Computed properties of Ti2IrGe2 (P4/mnc)

The starting structure is a calculated one from the Alexandria database (agm005952646).

Structure relaxed by r2SCAN in our DFT code. Also run on that structure: the hybrid HSE06 (our DFT code). Relaxed separately: PBEsol (our DFT code).

Computing times, on virtual CPUs of a shared AMD EPYC server
Method | k-points | One run
r2SCAN (our DFT code) | 5×5×4 | 81 s on 1 CPU
r2SCAN (VASP) | 5×5×4 | not given
PBEsol (our DFT code) | 5×5×4 | 48 s on 1 CPU
r2SCAN+SOC (our DFT code) | 5×5×4 | 72 s on 4 CPUs
HSE06 (our DFT code) | 5×5×4 | 61 s on 8 CPUs
HSE03 (our DFT code) | 5×5×4 | 58 s on 8 CPUs
One run is the wall time to compute the 20-atom cell from scratch, at fixed geometry with those k-points, plus any analysis of its bands, orbitals and charges, which differs between methods.

HSE06 tends to make a metal's bands too wide and its moments too large, so a GGA is often nearer to measurement. The density of states is a broadened average over interpolated bands, and can be 20% or more from the value at the Fermi level itself.

The crystal is tetragonal (P4/mnc). Its primitive cell in extended XYZ format, in Å:
20
Lattice="6.4144 0 0 0 6.4144 0 0 0 7.4208" pbc="T T T"
Ti 1.005 2.036 0
Ti 5.409 4.378 0
Ti 4.378 1.005 0
Ti 2.036 5.409 0
Ti 4.212 1.171 3.71
Ti 2.202 5.243 3.71
Ti 1.171 2.202 3.71
Ti 5.243 4.212 3.71
Ge 0.868 4.075 1.855
Ge 5.547 2.339 5.566
Ge 2.339 0.868 1.855
Ge 4.075 5.547 5.566
Ge 5.547 2.339 1.855
Ge 0.868 4.075 5.566
Ge 4.075 5.547 1.855
Ge 2.339 0.868 5.566
Ir 0 0 2.246
Ir 0 0 5.175
Ir 3.207 3.207 1.465
Ir 3.207 3.207 5.956

Property | Method and value
Formation energy (eV/atom) | r2SCAN gives −0.678, PBEsol gives −0.696
Volume per atom (Å³) | r2SCAN gives 15.27, PBEsol gives 15.00
Bulk modulus (GPa) | PBEsol gives 176
Density of states within 0.4 eV of E_F (states/eV per atom) | r2SCAN gives 0.64, HSE06 gives 0.47, PBEsol gives 0.65
Shear modulus (GPa) | PBEsol gives 93
Debye temperature from elasticity (K) | PBEsol gives 419

It has no band gap in r2SCAN, and the states at the Fermi level are mainly Ti d. It has none in HSE06 or HSE03 either.

At 0 K, PBEsol finds no imaginary vibration at the zone centre.